Crystal record: YCrIr3B (P6/mmm)

The starting structure is that of YFeCo3B (P6/mmm), with Fe replaced by Cr, and Co replaced by Ir.

Method
VASP relaxed the atoms and the lattice in PBE, with PBE PAW potentials (B, Cr_pv, Y_sv, Ir), a 520 eV cutoff, Gaussian smearing of 0.1 eV and 6×6×2 k-points along the computed cell's own vectors. The spins are collinear and spin–orbit coupling is left out, so no moment has an orbital part. An atom's moment is the part within a sphere round it, so the atoms' moments needn't add up to the cell's. In a test, such moments on V to Ni lay typically 0.2 to 0.4 μB from measured ordered moments. In a test, a search of spin orders like the one below ended with antiparallel spins for three in four known antiferromagnets, and with parallel ones for seven in eight ferromagnets.

Computing times, on virtual CPUs of a shared Intel Xeon server
Method | k-points | Work | Runs | Total CPU time
PBE (VASP) | 6×6×2 | 1 cell of 24 atoms, relaxed | 9 | 7.9 h
A total includes any relaxation, mostly from another method's geometry, and further runs for band edges, spin states, other properties or references, whose cells and meshes can differ.

The PBE formation energy is against the pure elements, each relaxed by the same method, and has no fitted corrections. In a test on known compounds, such values lay typically 0.05 eV per atom from measured enthalpies, and over 0.18 in one case of ten. It doesn't show whether the crystal is stable against other compounds.

Results
Property | Method and value
Net spin moment of the 24-atom cell | PBE gives 0.00 μB
Formation energy | PBE gives −0.510 eV/atom
Volume | PBE gives 15.29 Å³ per atom

In PBE the state given has antiparallel spins that cancel, and no gap or one of under 0.1 eV. Its spins started with sizes of 3 μB on Cr. The cell was doubled to hold this order. The crystal was first relaxed from a start with parallel spins, and two other patterns of signs were then tried at that geometry. The lower lay 31 meV per atom of Cr below the first state, so it was relaxed in its turn and is the one given. The first had parallel spins, with a net moment of 8.21 μB for this cell. An order that wasn't tried may lie lower. The relaxation kept the symmetry of the atoms and their starting spins. Any distortions of under 0.02 Å were then averaged out.

Structure
The crystal is hexagonal (P6/mmm). Its 24-atom cell in extended XYZ format, in Å:
24
Lattice="5.4514 0 0 -2.7257 4.7211 0 0 0 14.2578" pbc="T T T"
B 2.726 1.574 3.564
B 0 3.147 3.564
B 2.726 1.574 10.693
B 0 3.147 10.693
Cr 2.726 1.574 0
Cr 0 3.147 0
Cr 2.726 1.574 7.129
Cr 0 3.147 7.129
Y 0 0 0
Y 0 0 3.564
Y 0 0 7.129
Y 0 0 10.693
Ir 1.363 2.361 5.096
Ir 2.726 0 5.096
Ir -1.363 2.361 5.096
Ir 1.363 2.361 2.033
Ir 2.726 0 2.033
Ir -1.363 2.361 2.033
Ir 1.363 2.361 12.225
Ir 2.726 0 12.225
Ir -1.363 2.361 12.225
Ir 1.363 2.361 9.162
Ir 2.726 0 9.162
Ir -1.363 2.361 9.162

Spin moments in μB, in the same order of atoms:
PBE: 0.00 0.00 0.00 0.00 2.07 2.07 −2.07 −2.07 0.06 0.00 −0.06 0.00 0.07 0.07 0.07 −0.07 −0.07 −0.07 −0.07 −0.07 −0.07 0.07 0.07 0.07